Relaxed structures: CdZnS2

The crystal structure of CdZnS2 was changed from R3m to P-4m2 or P3m1. The composition was held, and the atoms and the lattice relaxed within each structure's symmetry.

CdZnS2 (R3m), relaxed in PBE (VASP):
{"group": "R3m", "cell": {"a": 4.01, "c": 19.86}, "sites": [["Cd", "3a", 0, 0, 0.9982], ["S", "3a", 0, 0, 0.3821], ["S", "3a", 0, 0, 0.8695], ["Zn", "3a", 0, 0, 0.5002]]}
